LiAgSe (Cmme)

LiAgSe was modelled from LiAgS (Cmme) by replacing S by Se.

The geometry is from HSE06 (VASP, 520 eV cutoff) under symmetry constraints. Single-point runs followed with PBEsol+D3(BJ)+SOC (GPAW). Values from r2SCAN (VASP) and the machine-learned potential PET-OMat-S+D3(BJ) follow a separate relaxation.

Computing times, on virtual CPUs of a shared Intel Xeon server
Method | k-points | One run
HSE06 (VASP) | 4×4×3 | not given
r2SCAN (VASP) | 6×6×5 | not given
PBEsol+D3(BJ)+SOC (GPAW) | 6×6×5 | 2 min on 2 CPUs
MGGAC (VASP) | 6×6×5 | not given
rSCAN (VASP) | 6×6×5 | not given
B1WC (VASP) | 3×3×3 | not given
PET-OMat-S+D3(BJ) | n/a | under 1 s on 1 CPU
One run is the wall time to compute the 6-atom cell from scratch, at fixed geometry with those k-points, plus any analysis of its bands, orbitals and charges, which differs between methods. Semilocal runs correct the energies, forces and stresses of HSE06 (VASP) for a coarse k-mesh, and a single run's time leaves them out.

The HSE06 k-mesh is coarse, which can put its gap about 0.05 eV off.

Property | Method and value
Band gap (eV) | HSE06 gives 2.62, r2SCAN gives 2.10, PBEsol+D3(BJ)+SOC gives 1.57
Formation energy (eV/atom) | HSE06 gives −0.780, r2SCAN gives −0.771, PET-OMat-S+D3(BJ) gives −0.632
Volume per atom (Å³) | HSE06 gives 22.15, r2SCAN gives 21.60, PET-OMat-S+D3(BJ) gives 20.60
Harmonic-mean hole mass (m_e) | r2SCAN gives 0.49
Highest TO phonon at Γ (cm⁻¹) | PET-OMat-S+D3(BJ) gives 389

In HSE06 the gap is indirect.

At 0 K, PBEsol in the program Quantum ESPRESSO finds a vibration that is very soft or unstable.

Orthorhombic, Cmme (No. 67), with a = 6.228 Å, b = 6.792 Å, c = 6.284 Å
Li 4a (1/4, 0, 0)
Se 4g (0, 3/4, 0.188)
Ag 4f (1/4, 1/4, 1/2)

Li has 4 Se at 2.59 Å.